Relaxed structures: AgCu2Al

In AgCu2Al, every Al atom was replaced by In or Sn. Each began in the structure of AgCu2Al, and the atoms and the lattice relaxed within its symmetry.

AgCu2In (P4/mmm), unstable to distortion according to a learned potential, relaxed in PBE:
{"group": "P4/mmm", "cell": {"a": 4.227, "c": 3.563}, "sites": [["Ag", "1d", 0.5, 0.5, 0.5], ["Cu", "2f", 0, 0.5, 0], ["In", "1b", 0, 0, 0.5]]}

AgCu2In (Cmmm), held on the lattice of AgCu2Al, relaxed in PBE (doubtful):
{"group": "Cmmm", "cell": {"a": 5.723, "b": 6.622, "c": 2.997}, "sites": [["Ag", "2c", 0, 0.5, 0.5], ["Cu", "4e", 0.25, 0.25, 0], ["In", "2d", 0, 0, 0.5]]}
